Relaxed structures: PdSe2

One point defect at a time was put into PdSe2: Se vacancy; Pd-on-Se antisite; Se-on-Pd antisite. The perfect cell has 24 atoms. Its lattice was held, and the atoms relaxed.

A neutral Pd-on-Se antisite in PdSe2 (Pbca), 24-atom cell, relaxed in rVV10:
24
Lattice="0 6.3505 6.3007 0 -6.3505 6.3007 6.3569 0 6.3007" pbc="T T T"
Se 0.766 0.678 2.411
Pd 3.156 -0.053 3.221
Se 0.713 -3.88 5.595
Se 2.521 -0.654 5.644
Se 0.722 2.428 5.567
Pd 3.118 -3.086 6.276
Pd 0.085 -0.033 6.251
Pd 0.009 6.317 6.286
Se 3.936 0.754 7.051
Se 2.438 -2.448 8.72
Se 0.647 0.687 8.706
Se 2.465 3.887 8.746
Pd 6.331 3.15 9.429
Pd 3.149 -0.015 9.466
Se 3.866 -3.929 10.09
Se 5.652 -0.713 10.156
Se 3.857 2.431 10.214
Se 2.551 -0.626 11.987
Pd 3.163 -3.167 12.571
Se 5.612 -2.414 13.28
Se 5.598 3.814 13.286
Pd 3.97 0.795 13.358
Pd 6.346 3.165 15.743
Se 5.612 -0.738 16.468

A neutral Se-on-Pd antisite in PdSe2 (Pbca), 24-atom cell, relaxed in rVV10:
24
Lattice="0 6.3505 6.3007 0 -6.3505 6.3007 6.3569 0 6.3007" pbc="T T T"
Pd 0 0 0
Se 0.578 0.763 2.387
Pd 0 -3.175 3.15
Se 3.178 0 3.15
Pd 0 3.175 3.15
Se 0.708 -3.882 5.599
Se 0.723 2.455 5.584
Se 2.413 -0.772 5.716
Pd 3.178 -3.175 6.301
Pd 0 0 6.301
Pd 3.178 3.175 6.301
Se 3.898 0.714 7
Se 2.466 -2.462 8.734
Se 0.719 0.719 8.743
Se 2.403 3.757 8.7
Pd 3.178 0 9.451
Se 3.954 -3.757 10.202
Se 5.638 -0.719 10.159
Se 3.891 2.462 10.168
Se 2.459 -0.714 11.902
Se 3.943 0.772 13.186
Se 5.633 -2.455 13.318
Se 5.649 3.882 13.303
Se 5.779 -0.763 16.515
